Relaxed structures from a DFT study of Cu on W's site in WSe2 (P63/mmc)

They can include metastable forms and reference structures, such as a clean host or a free molecule. Learned potentials proposed many of the starting structures, and made any amorphous part.

A periodic cell (CuSe36W17, net moment 3 μB), relaxed in DD-RSH-CAM:
54
Lattice="9.9001 0 0 4.95 8.5737 0 0 0 13.1509" pbc="T T T"
Se 1.761 0.871 1.568
Se 4.949 0.938 1.615
Se 8.141 0.889 1.557
Se 8.296 6.641 1.609
Se 11.514 6.643 1.623
Se 4.948 6.672 1.626
Se 3.276 3.825 1.673
Se 6.64 3.827 1.67
Se 9.886 3.792 1.773
Cu 9.888 1.512 3.116
W 3.344 1.89 3.279
W 6.543 1.897 3.275
W 4.956 4.775 3.297
W 6.664 7.571 3.257
W 9.9 7.624 3.3
W 13.144 7.575 3.265
W 8.267 4.848 3.36
W 11.53 4.822 3.35
Se 1.648 0.965 4.868
Se 8.247 0.97 4.872
Se 3.305 3.807 4.945
Se 4.954 6.71 4.917
Se 4.951 0.953 4.954
Se 6.608 3.802 4.952
Se 8.249 6.739 4.999
Se 11.55 6.718 4.984
Se 9.886 3.983 5.056
Se 3.298 1.911 8.211
Se 6.6 1.91 8.211
Se 9.9 1.91 8.211
Se 4.949 4.771 8.211
Se 8.248 4.77 8.209
Se 11.55 4.769 8.208
Se 6.598 7.631 8.213
Se 9.9 7.629 8.214
Se 13.2 7.63 8.211
W 1.654 0.965 9.868
W 4.954 0.966 9.865
W 8.255 0.965 9.867
W 3.304 3.822 9.864
W 6.605 3.822 9.864
W 9.905 3.823 9.861
W 4.955 6.681 9.865
W 8.253 6.678 9.864
W 11.556 6.678 9.864
Se 3.301 1.914 11.519
Se 6.598 1.913 11.519
Se 9.899 1.915 11.521
Se 4.949 4.769 11.518
Se 8.252 4.767 11.518
Se 11.547 4.768 11.519
Se 6.6 7.625 11.519
Se 9.9 7.626 11.516
Se 13.198 7.626 11.519

A periodic cell (CuSe36W17, charge +1), relaxed in HSE06:
54
Lattice="9.9001 0 0 4.95 8.5737 0 0 0 13.1509" pbc="T T T"
Se 8.305 6.66 1.542
Se 1.78 0.833 1.604
Se 4.984 0.915 1.55
Se 6.589 3.832 1.638
Se 4.943 6.664 1.619
Se 11.524 6.681 1.585
Se 8.267 0.986 1.688
Se 3.217 3.787 1.669
Se 9.851 3.865 1.699
Cu 9.983 1.595 3.193
W 3.398 1.828 3.259
W 6.508 1.925 3.275
W 4.92 4.76 3.277
W 8.166 4.882 3.306
W 11.474 4.864 3.307
W 6.7 7.485 3.255
W 9.905 7.627 3.277
W 13.157 7.58 3.258
Se 1.712 0.878 4.848
Se 8.307 1.032 4.806
Se 3.231 3.773 4.894
Se 6.573 3.828 4.938
Se 4.945 6.684 4.905
Se 4.967 0.92 4.987
Se 9.85 3.965 4.972
Se 8.282 6.704 5.017
Se 11.547 6.726 4.975
Se 3.297 1.909 8.2
Se 6.601 1.91 8.2
Se 9.9 1.911 8.199
Se 4.944 4.768 8.2
Se 8.246 4.767 8.2
Se 11.548 4.768 8.197
Se 6.596 7.625 8.202
Se 9.9 7.627 8.204
Se 13.199 7.628 8.199
W 4.954 0.964 9.85
W 3.301 3.82 9.849
W 9.903 3.82 9.848
W 8.252 6.676 9.849
W 11.556 6.675 9.849
W 1.652 0.962 9.851
W 8.257 0.963 9.85
W 6.601 3.821 9.85
W 4.951 6.677 9.85
Se 3.298 1.91 11.499
Se 6.6 1.91 11.499
Se 9.9 1.912 11.501
Se 4.944 4.767 11.5
Se 8.248 4.766 11.499
Se 11.547 4.766 11.501
Se 6.597 7.623 11.498
Se 9.901 7.624 11.495
Se 13.198 7.626 11.501

A periodic cell (CuSe36W17, net moment 1 μB), relaxed in HSE06:
54
Lattice="9.9001 0 0 4.95 8.5737 0 0 0 13.1509" pbc="T T T"
Se 1.778 0.841 1.602
Se 4.964 0.917 1.573
Se 8.201 0.94 1.638
Se 8.303 6.646 1.573
Se 4.946 6.664 1.641
Se 11.529 6.68 1.604
Se 3.228 3.783 1.69
Se 6.61 3.82 1.665
Se 9.879 3.864 1.713
Cu 9.953 1.611 3.176
W 3.396 1.819 3.284
W 6.507 1.892 3.279
W 4.931 4.753 3.292
W 8.189 4.875 3.332
W 11.49 4.868 3.317
W 6.694 7.508 3.264
W 9.903 7.623 3.292
W 13.148 7.582 3.275
Se 8.27 0.992 4.844
Se 1.716 0.903 4.884
Se 3.241 3.773 4.905
Se 6.59 3.807 4.941
Se 4.952 6.686 4.911
Se 4.971 0.923 4.995
Se 9.869 3.968 5.001
Se 8.272 6.712 5.019
Se 11.547 6.715 4.984
Se 3.298 1.905 8.212
Se 6.6 1.905 8.213
Se 9.9 1.905 8.211
Se 4.946 4.763 8.211
Se 8.247 4.762 8.21
Se 11.549 4.762 8.209
Se 6.597 7.622 8.214
Se 9.9 7.623 8.216
Se 13.199 7.623 8.211
W 1.653 0.957 9.864
W 4.954 0.96 9.863
W 8.256 0.958 9.863
W 3.301 3.815 9.862
W 6.602 3.816 9.862
W 9.904 3.816 9.86
W 4.952 6.672 9.862
W 8.252 6.67 9.861
W 11.557 6.67 9.861
Se 3.299 1.906 11.513
Se 6.6 1.906 11.512
Se 9.9 1.907 11.514
Se 4.946 4.762 11.512
Se 8.249 4.76 11.511
Se 11.548 4.761 11.513
Se 6.598 7.618 11.511
Se 9.901 7.619 11.507
Se 13.199 7.62 11.512

A periodic cell (CuSe36W17, charge -2, net moment 3 μB), relaxed in HSE06:
54
Lattice="9.9001 0 0 4.95 8.5737 0 0 0 13.1509" pbc="T T T"
Se 1.743 0.909 1.63
Se 4.973 0.927 1.555
Se 4.953 6.676 1.648
Se 8.285 6.676 1.605
Se 11.535 6.697 1.592
Se 8.202 0.954 1.659
Se 3.251 3.799 1.682
Se 6.61 3.826 1.655
Se 9.892 3.865 1.679
Cu 9.922 1.586 3.236
W 3.419 1.834 3.281
W 6.488 1.9 3.282
W 4.941 4.765 3.287
W 8.223 4.847 3.301
W 11.516 4.879 3.297
W 6.67 7.562 3.278
W 9.914 7.642 3.288
W 13.146 7.574 3.28
Se 1.708 0.935 4.898
Se 8.231 0.975 4.874
Se 3.256 3.794 4.895
Se 6.602 3.822 4.925
Se 9.89 3.902 4.949
Se 4.954 6.684 4.916
Se 4.97 0.93 5.013
Se 8.275 6.697 4.973
Se 11.544 6.712 4.984
Se 3.298 1.911 8.207
Se 6.601 1.911 8.208
Se 9.9 1.913 8.206
Se 4.947 4.769 8.207
Se 8.251 4.767 8.203
Se 11.546 4.768 8.202
Se 6.598 7.627 8.208
Se 9.899 7.628 8.211
Se 13.2 7.63 8.207
W 1.654 0.963 9.861
W 4.954 0.965 9.862
W 8.256 0.964 9.861
W 3.301 3.821 9.86
W 6.604 3.822 9.86
W 9.903 3.823 9.86
W 4.953 6.678 9.86
W 8.251 6.675 9.86
W 11.556 6.675 9.859
Se 3.297 1.911 11.515
Se 6.602 1.911 11.514
Se 9.9 1.913 11.516
Se 4.947 4.768 11.514
Se 8.25 4.767 11.516
Se 11.547 4.767 11.517
Se 6.599 7.626 11.513
Se 9.9 7.624 11.509
Se 13.2 7.627 11.513

A periodic cell (CuSe36W17, charge -3, net moment 2 μB), relaxed in HSE06:
54
Lattice="9.9001 0 0 4.95 8.5737 0 0 0 13.1509" pbc="T T T"
Se 1.746 0.911 1.633
Se 4.984 0.935 1.577
Se 6.581 3.85 1.631
Se 8.295 6.653 1.61
Se 11.527 6.691 1.557
Se 8.206 0.954 1.67
Se 3.255 3.812 1.676
Se 9.895 3.823 1.694
Se 4.954 6.706 1.664
Cu 9.927 1.548 3.253
W 3.415 1.863 3.284
W 6.502 1.952 3.284
W 4.934 4.78 3.286
W 8.201 4.806 3.294
W 11.524 4.905 3.293
W 6.706 7.575 3.282
W 9.935 7.613 3.287
W 13.09 7.561 3.284
Se 1.725 0.929 4.911
Se 8.226 0.968 4.878
Se 3.257 3.809 4.899
Se 6.577 3.848 4.943
Se 9.893 3.849 4.919
Se 4.955 6.709 4.906
Se 4.984 0.935 4.992
Se 8.288 6.666 4.965
Se 11.531 6.701 5.019
Se 3.299 1.913 8.204
Se 6.601 1.912 8.205
Se 9.901 1.915 8.202
Se 4.947 4.771 8.202
Se 8.25 4.767 8.199
Se 11.545 4.768 8.197
Se 6.598 7.627 8.204
Se 9.899 7.629 8.208
Se 13.2 7.631 8.203
W 1.655 0.962 9.858
W 4.954 0.966 9.861
W 8.256 0.965 9.859
W 3.299 3.824 9.859
W 6.603 3.822 9.859
W 9.903 3.824 9.859
W 4.953 6.678 9.859
W 8.251 6.673 9.859
W 11.555 6.673 9.858
Se 3.298 1.913 11.516
Se 6.603 1.912 11.517
Se 9.902 1.913 11.515
Se 4.947 4.77 11.516
Se 8.249 4.766 11.519
Se 11.545 4.768 11.519
Se 6.6 7.627 11.515
Se 9.9 7.625 11.511
Se 13.199 7.63 11.514

A periodic cell (CuSe36W17, charge +1), relaxed in DD-RSH-CAM:
54
Lattice="9.9001 0 0 4.95 8.5737 0 0 0 13.1509" pbc="T T T"
Se 4.983 0.914 1.532
Se 8.314 6.645 1.533
Se 1.793 0.823 1.587
Se 6.601 3.833 1.636
Se 4.94 6.664 1.611
Se 11.52 6.678 1.582
Se 8.245 0.976 1.668
Se 3.219 3.791 1.662
Se 9.856 3.85 1.721
Cu 9.961 1.575 3.159
W 6.71 7.474 3.244
W 3.417 1.831 3.252
W 6.499 1.925 3.269
W 4.928 4.76 3.276
W 8.162 4.888 3.324
W 11.481 4.863 3.31
W 9.901 7.631 3.278
W 13.152 7.574 3.258
Se 1.697 0.897 4.82
Se 8.313 1.036 4.795
Se 3.236 3.771 4.897
Se 4.948 6.689 4.905
Se 4.966 0.922 4.997
Se 6.575 3.823 4.95
Se 9.844 3.992 5.008
Se 8.277 6.721 5.029
Se 11.541 6.724 4.982
Se 3.297 1.909 8.198
Se 6.601 1.91 8.198
Se 9.9 1.91 8.197
Se 4.944 4.768 8.197
Se 8.245 4.767 8.197
Se 11.549 4.767 8.195
Se 6.596 7.627 8.199
Se 9.901 7.628 8.202
Se 13.199 7.628 8.196
W 9.904 3.821 9.849
W 1.652 0.963 9.854
W 4.954 0.965 9.852
W 8.257 0.963 9.853
W 3.301 3.82 9.852
W 6.601 3.822 9.852
W 4.952 6.678 9.852
W 8.252 6.676 9.851
W 11.557 6.675 9.851
Se 3.299 1.911 11.506
Se 6.6 1.911 11.506
Se 9.9 1.912 11.508
Se 4.945 4.767 11.507
Se 8.249 4.765 11.505
Se 11.546 4.766 11.508
Se 6.597 7.622 11.505
Se 9.902 7.623 11.501
Se 13.198 7.626 11.507

A periodic cell (CuSe36W17, net moment 1 μB), relaxed in DD-RSH-CAM:
54
Lattice="9.9001 0 0 4.95 8.5737 0 0 0 13.1509" pbc="T T T"
Se 1.765 0.849 1.608
Se 4.97 0.922 1.577
Se 8.217 0.943 1.642
Se 4.944 6.662 1.64
Se 8.296 6.662 1.559
Se 11.534 6.689 1.603
Se 3.228 3.779 1.685
Se 6.612 3.813 1.657
Se 9.875 3.904 1.673
Cu 9.946 1.639 3.208
W 3.392 1.812 3.283
W 6.518 1.888 3.283
W 4.936 4.752 3.292
W 8.191 4.888 3.315
W 11.487 4.869 3.308
W 6.693 7.492 3.272
W 9.9 7.625 3.292
W 13.152 7.574 3.283
Se 1.717 0.894 4.898
Se 8.262 0.98 4.875
Se 3.237 3.77 4.904
Se 6.6 3.804 4.938
Se 4.95 6.676 4.924
Se 4.97 0.926 4.994
Se 9.872 3.958 4.984
Se 8.275 6.703 5.027
Se 11.543 6.709 4.986
Se 3.297 1.904 8.208
Se 6.6 1.904 8.208
Se 9.9 1.905 8.207
Se 4.945 4.761 8.207
Se 8.247 4.761 8.207
Se 11.548 4.761 8.204
Se 6.596 7.621 8.21
Se 9.9 7.622 8.213
Se 13.199 7.622 8.207
W 1.653 0.957 9.863
W 4.954 0.96 9.862
W 8.256 0.958 9.862
W 3.301 3.814 9.861
W 6.602 3.815 9.861
W 9.904 3.816 9.86
W 4.952 6.671 9.861
W 8.252 6.67 9.86
W 11.557 6.669 9.861
Se 3.298 1.905 11.516
Se 6.6 1.905 11.515
Se 9.9 1.906 11.517
Se 4.946 4.76 11.515
Se 8.248 4.76 11.513
Se 11.548 4.761 11.516
Se 6.597 7.617 11.514
Se 9.901 7.618 11.51
Se 13.199 7.62 11.515

A periodic cell (CuSe36W17, charge -2, net moment 3 μB), relaxed in DD-RSH-CAM:
54
Lattice="9.9001 0 0 4.95 8.5737 0 0 0 13.1509" pbc="T T T"
Se 1.748 0.901 1.605
Se 4.967 0.933 1.561
Se 8.188 0.942 1.628
Se 4.952 6.676 1.643
Se 8.291 6.666 1.598
Se 11.529 6.691 1.586
Se 3.25 3.804 1.681
Se 6.618 3.829 1.656
Se 9.899 3.856 1.695
Cu 9.919 1.568 3.209
W 3.412 1.841 3.28
W 6.498 1.899 3.278
W 4.943 4.767 3.288
W 8.23 4.852 3.315
W 11.518 4.884 3.307
W 6.676 7.551 3.273
W 9.912 7.637 3.289
W 13.136 7.565 3.277
Se 1.697 0.944 4.895
Se 8.238 0.977 4.877
Se 3.261 3.795 4.903
Se 6.603 3.817 4.932
Se 4.954 6.689 4.917
Se 4.97 0.938 5.005
Se 9.894 3.92 4.978
Se 8.272 6.707 4.986
Se 11.543 6.718 4.996
Se 3.298 1.911 8.203
Se 6.601 1.911 8.204
Se 9.9 1.912 8.202
Se 4.947 4.769 8.202
Se 8.25 4.768 8.198
Se 11.546 4.768 8.197
Se 6.597 7.628 8.204
Se 9.899 7.629 8.207
Se 13.2 7.631 8.202
W 1.654 0.963 9.862
W 4.954 0.967 9.862
W 8.255 0.964 9.862
W 3.3 3.821 9.86
W 6.604 3.822 9.86
W 9.903 3.824 9.859
W 4.953 6.678 9.86
W 8.251 6.675 9.86
W 11.557 6.675 9.859
Se 3.298 1.912 11.52
Se 6.602 1.911 11.52
Se 9.9 1.913 11.52
Se 4.947 4.768 11.518
Se 8.25 4.766 11.52
Se 11.547 4.767 11.521
Se 6.599 7.626 11.518
Se 9.901 7.624 11.513
Se 13.199 7.627 11.518

A periodic cell (CuSe36W17, charge -3, net moment 2 μB), relaxed in DD-RSH-CAM:
54
Lattice="9.9001 0 0 4.95 8.5737 0 0 0 13.1509" pbc="T T T"
Se 1.759 0.902 1.606
Se 4.983 0.937 1.579
Se 8.188 0.941 1.627
Se 6.586 3.852 1.635
Se 8.302 6.643 1.605
Se 11.524 6.683 1.554
Se 3.251 3.816 1.675
Se 9.898 3.813 1.713
Se 4.954 6.708 1.661
Cu 9.923 1.528 3.219
W 3.412 1.863 3.281
W 6.509 1.946 3.279
W 4.932 4.783 3.289
W 8.208 4.809 3.309
W 11.518 4.907 3.305
W 6.716 7.569 3.277
W 9.933 7.609 3.29
W 13.084 7.556 3.28
Se 1.713 0.942 4.904
Se 8.236 0.976 4.882
Se 3.259 3.808 4.907
Se 6.574 3.841 4.947
Se 4.956 6.715 4.907
Se 4.984 0.942 4.988
Se 9.894 3.872 4.958
Se 8.287 6.675 4.979
Se 11.535 6.709 5.029
Se 3.299 1.913 8.2
Se 6.601 1.911 8.2
Se 9.9 1.914 8.198
Se 4.947 4.772 8.196
Se 8.25 4.767 8.192
Se 11.544 4.768 8.191
Se 6.598 7.627 8.2
Se 9.9 7.63 8.204
Se 13.2 7.631 8.197
W 1.656 0.963 9.859
W 4.955 0.967 9.862
W 8.255 0.965 9.86
W 3.299 3.825 9.859
W 6.603 3.821 9.859
W 9.903 3.825 9.859
W 4.952 6.679 9.86
W 8.251 6.673 9.859
W 11.556 6.673 9.858
Se 3.298 1.914 11.52
Se 6.603 1.912 11.523
Se 9.901 1.913 11.52
Se 4.947 4.77 11.521
Se 8.249 4.765 11.523
Se 11.545 4.768 11.524
Se 6.6 7.627 11.519
Se 9.9 7.625 11.515
Se 13.198 7.63 11.52
